Relaxed structures: K3Ta2BiO9

Biaxial strain was applied to K3Ta2BiO9 in the (0001) plane. Positive strain is tensile. Indices refer to the conventional cell of the ordered crystal (P-3m1). On the cubic axes of the simpler crystal in which Ta and Bi aren't told apart, (0001) is of the type {111}. The atoms and the rest of the lattice relaxed, so that the only stress is the imposed one.

K3Ta2BiO9 (P-3m1), relaxed in HISS (our DFT code):
{"group": "P-3m1", "cell": {"a": 5.669, "c": 6.948}, "sites": [["Bi", "1b", 0, 0, 0.5], ["K", "1a", 0, 0, 0], ["K", "2d", "1/3", "2/3", 0.3343], ["O", "3e", 0, 0.5, 0], ["O", "6i", 0.1701, 0.3402, 0.6724], ["Ta", "2d", "1/3", "2/3", 0.8373]]}

K3Ta2BiO9 (P-3m1), relaxed in WC (SIESTA):
{"group": "P-3m1", "cell": {"a": 5.737, "c": 7.042}, "sites": [["Bi", "1b", 0, 0, 0.5], ["K", "1a", 0, 0, 0], ["K", "2d", "1/3", "2/3", 0.3369], ["O", "3e", 0, 0.5, 0], ["O", "6i", 0.1726, 0.3451, 0.6774], ["Ta", "2d", "1/3", "2/3", 0.8414]]}

K3Ta2BiO9 (P-3m1), +0.75% biaxial strain in the (0001) plane, relaxed in HSE06 (our DFT code):
{"group": "P-3m1", "cell": {"a": 5.745, "c": 6.951}, "sites": [["Bi", "1b", 0, 0, 0.5], ["K", "1a", 0, 0, 0], ["K", "2d", "1/3", "2/3", 0.3346], ["O", "3e", 0, 0.5, 0], ["O", "6i", 0.1708, 0.3417, 0.6731], ["Ta", "2d", "1/3", "2/3", 0.8381]]}

K3Ta2BiO9 (P-3m1), +0.75% biaxial strain in the (0001) plane, relaxed in PBEsol (our DFT code):
{"group": "P-3m1", "cell": {"a": 5.757, "c": 6.965}, "sites": [["Bi", "1b", 0, 0, 0.5], ["K", "1a", 0, 0, 0], ["K", "2d", "1/3", "2/3", 0.3346], ["O", "3e", 0, 0.5, 0], ["O", "6i", 0.1716, 0.3431, 0.6745], ["Ta", "2d", "1/3", "2/3", 0.839]]}

K3Ta2BiO9 (P-3m1), +0.75% biaxial strain in the (0001) plane, relaxed in r2SCAN (our DFT code):
{"group": "P-3m1", "cell": {"a": 5.758, "c": 6.968}, "sites": [["Bi", "1b", 0, 0, 0.5], ["K", "1a", 0, 0, 0], ["K", "2d", "1/3", "2/3", 0.3348], ["O", "3e", 0, 0.5, 0], ["O", "6i", 0.1713, 0.3425, 0.6739], ["Ta", "2d", "1/3", "2/3", 0.8387]]}

K3Ta2BiO9 (P-3m1), +0.75% biaxial strain in the (0001) plane, relaxed in HISS (our DFT code):
{"group": "P-3m1", "cell": {"a": 5.712, "c": 6.908}, "sites": [["Bi", "1b", 0, 0, 0.5], ["K", "1a", 0, 0, 0], ["K", "2d", "1/3", "2/3", 0.3344], ["O", "3e", 0, 0.5, 0], ["O", "6i", 0.1703, 0.3406, 0.6722], ["Ta", "2d", "1/3", "2/3", 0.8374]]}

K3Ta2BiO9 (P-3m1), +1.5% biaxial strain in the (0001) plane, relaxed in HSE06 (our DFT code):
{"group": "P-3m1", "cell": {"a": 5.788, "c": 6.913}, "sites": [["Bi", "1b", 0, 0, 0.5], ["K", "1a", 0, 0, 0], ["K", "2d", "1/3", "2/3", 0.3347], ["O", "3e", 0, 0.5, 0], ["O", "6i", 0.1711, 0.3422, 0.6729], ["Ta", "2d", "1/3", "2/3", 0.8382]]}

K3Ta2BiO9 (P-3m1), +1.5% biaxial strain in the (0001) plane, relaxed in PBEsol (our DFT code):
{"group": "P-3m1", "cell": {"a": 5.799, "c": 6.926}, "sites": [["Bi", "1b", 0, 0, 0.5], ["K", "1a", 0, 0, 0], ["K", "2d", "1/3", "2/3", 0.3348], ["O", "3e", 0, 0.5, 0], ["O", "6i", 0.1719, 0.3437, 0.6743], ["Ta", "2d", "1/3", "2/3", 0.8391]]}

K3Ta2BiO9 (P-3m1), +1.5% biaxial strain in the (0001) plane, relaxed in r2SCAN (our DFT code):
{"group": "P-3m1", "cell": {"a": 5.801, "c": 6.93}, "sites": [["Bi", "1b", 0, 0, 0.5], ["K", "1a", 0, 0, 0], ["K", "2d", "1/3", "2/3", 0.3349], ["O", "3e", 0, 0.5, 0], ["O", "6i", 0.1716, 0.3431, 0.6737], ["Ta", "2d", "1/3", "2/3", 0.8387]]}

K3Ta2BiO9 (P-3m1), +1.5% biaxial strain in the (0001) plane, relaxed in HISS (our DFT code):
{"group": "P-3m1", "cell": {"a": 5.754, "c": 6.87}, "sites": [["Bi", "1b", 0, 0, 0.5], ["K", "1a", 0, 0, 0], ["K", "2d", "1/3", "2/3", 0.3345], ["O", "3e", 0, 0.5, 0], ["O", "6i", 0.1705, 0.3411, 0.6721], ["Ta", "2d", "1/3", "2/3", 0.8374]]}

K3Ta2BiO9 (P-3m1), +2.25% biaxial strain in the (0001) plane, relaxed in HSE06 (our DFT code):
{"group": "P-3m1", "cell": {"a": 5.831, "c": 6.877}, "sites": [["Bi", "1b", 0, 0, 0.5], ["K", "1a", 0, 0, 0], ["K", "2d", "1/3", "2/3", 0.3348], ["O", "3e", 0, 0.5, 0], ["O", "6i", 0.1714, 0.3427, 0.6728], ["Ta", "2d", "1/3", "2/3", 0.8382]]}

K3Ta2BiO9 (P-3m1), +2.25% biaxial strain in the (0001) plane, relaxed in PBEsol (our DFT code):
{"group": "P-3m1", "cell": {"a": 5.842, "c": 6.889}, "sites": [["Bi", "1b", 0, 0, 0.5], ["K", "1a", 0, 0, 0], ["K", "2d", "1/3", "2/3", 0.335], ["O", "3e", 0, 0.5, 0], ["O", "6i", 0.1722, 0.3444, 0.6741], ["Ta", "2d", "1/3", "2/3", 0.8391]]}

K3Ta2BiO9 (P-3m1), +2.25% biaxial strain in the (0001) plane, relaxed in r2SCAN (our DFT code):
{"group": "P-3m1", "cell": {"a": 5.844, "c": 6.895}, "sites": [["Bi", "1b", 0, 0, 0.5], ["K", "1a", 0, 0, 0], ["K", "2d", "1/3", "2/3", 0.335], ["O", "3e", 0, 0.5, 0], ["O", "6i", 0.1719, 0.3437, 0.6736], ["Ta", "2d", "1/3", "2/3", 0.8388]]}

K3Ta2BiO9 (P-3m1), +2.25% biaxial strain in the (0001) plane, relaxed in HISS (our DFT code):
{"group": "P-3m1", "cell": {"a": 5.797, "c": 6.833}, "sites": [["Bi", "1b", 0, 0, 0.5], ["K", "1a", 0, 0, 0], ["K", "2d", "1/3", "2/3", 0.3346], ["O", "3e", 0, 0.5, 0], ["O", "6i", 0.1708, 0.3415, 0.6719], ["Ta", "2d", "1/3", "2/3", 0.8374]]}

K3Ta2BiO9 (P-3m1), +2.25% biaxial strain in the (0001) plane, relaxed in WC (SIESTA):
{"group": "P-3m1", "cell": {"a": 5.866, "c": 6.928}, "sites": [["Bi", "1b", 0, 0, 0.5], ["K", "1a", 0, 0, 0], ["K", "2d", "1/3", "2/3", 0.3376], ["O", "3e", 0, 0.5, 0], ["O", "6i", 0.1737, 0.3475, 0.6768], ["Ta", "2d", "1/3", "2/3", 0.8417]]}

K3Ta2BiO9 (P-3m1), +2.25% biaxial strain in the (0001) plane, other dimensions held, relaxed in HSE06 (our DFT code):
{"group": "P-3m1", "cell": {"a": 5.831, "c": 6.99}, "sites": [["Bi", "1b", 0, 0, 0.5], ["K", "1a", 0, 0, 0], ["K", "2d", "1/3", "2/3", 0.3347], ["O", "3e", 0, 0.5, 0], ["O", "6i", 0.1714, 0.3427, 0.6735], ["Ta", "2d", "1/3", "2/3", 0.8384]]}

K3Ta2BiO9 (P-3m1), +2.25% biaxial strain in the (0001) plane, other dimensions held, relaxed in PBEsol (our DFT code):
{"group": "P-3m1", "cell": {"a": 5.842, "c": 7.006}, "sites": [["Bi", "1b", 0, 0, 0.5], ["K", "1a", 0, 0, 0], ["K", "2d", "1/3", "2/3", 0.3348], ["O", "3e", 0, 0.5, 0], ["O", "6i", 0.1722, 0.3445, 0.675], ["Ta", "2d", "1/3", "2/3", 0.8394]]}

K3Ta2BiO9 (P-3m1), +2.25% biaxial strain in the (0001) plane, other dimensions held, relaxed in r2SCAN (our DFT code):
{"group": "P-3m1", "cell": {"a": 5.844, "c": 7.007}, "sites": [["Bi", "1b", 0, 0, 0.5], ["K", "1a", 0, 0, 0], ["K", "2d", "1/3", "2/3", 0.3349], ["O", "3e", 0, 0.5, 0], ["O", "6i", 0.1719, 0.3438, 0.6743], ["Ta", "2d", "1/3", "2/3", 0.839]]}

K3Ta2BiO9 (P-3m1), +2.25% biaxial strain in the (0001) plane, other dimensions held, relaxed in HISS (our DFT code):
{"group": "P-3m1", "cell": {"a": 5.797, "c": 6.948}, "sites": [["Bi", "1b", 0, 0, 0.5], ["K", "1a", 0, 0, 0], ["K", "2d", "1/3", "2/3", 0.3345], ["O", "3e", 0, 0.5, 0], ["O", "6i", 0.1708, 0.3415, 0.6725], ["Ta", "2d", "1/3", "2/3", 0.8376]]}
